Ni3GeSi2 (Pmm2)

The starting structure is that of NiSi (Pmmn), with 1/3 of the Si replaced by Ge in one ordered arrangement.

How was it computed?
PBE: plane-wave DFT (VASP), gave the structure
MACE-MPA-0: machine-learned potential, relaxed for itself

Computing times, on virtual CPUs of a shared server
Method | k-points | One run
PBE (VASP) | 10×10×2 | 3 min on 6 CPUs
revTPSS (VASP) | 10×10×2 | 10 min on 8 CPUs
MACE-MPA-0 | n/a | under 1 s on 1 CPU
One run is the wall time to compute the 12-atom cell from scratch, at fixed geometry with those k-points, plus any analysis of its bands, orbitals and charges, which differs between methods.

The relaxed crystal lies within 0.1 Å of the higher symmetry P4mm. In a test of crystals so near a higher symmetry, about one in twenty had stopped over 1 meV per atom short of its minimum. The density of states is a broadened average over interpolated bands, and can be 20% or more from the value at the Fermi level itself. The properties listed below are for a state with no moment on Ni. The k-mesh alone can make changes of about 3% in the density of states, so its trend here is hardly resolved.

Where are the atoms?
The crystal is orthorhombic (Pmm2). Its primitive cell in POSCAR format:
Ni3GeSi2
1.0
0 3.2587 0
3.1727 0 0
0 0 -14.2734
Si Ni Ge
4 6 2
Direct
0.5 0.5 0.2788
0.5 0.5 0.6155
0 0 0.719
0.5 0.5 0.9428
0 0 0.22
0.5 0.5 0.1149
0 0 0.5572
0.5 0.5 0.4519
0 0 0.8815
0.5 0.5 0.7793
0 0 0.0511
0 0 0.3881

What does the calculation predict?
Property | Method and value
Formation energy (eV/atom) | PBE gives −0.355, MACE-MPA-0 gives −0.351
Volume per atom (Å³) | PBE gives 12.30, MACE-MPA-0 gives 12.08
Bulk modulus (GPa) | MACE-MPA-0 gives 167
Density of states within 0.4 eV of E_F (states/eV per atom) | PBE gives 0.31

It has no band gap in PBE, and the states at the Fermi level are mainly Ni d.

What is known of its stability?
At 0 K, MACE-MPA-0 finds a vibration that is very soft or unstable.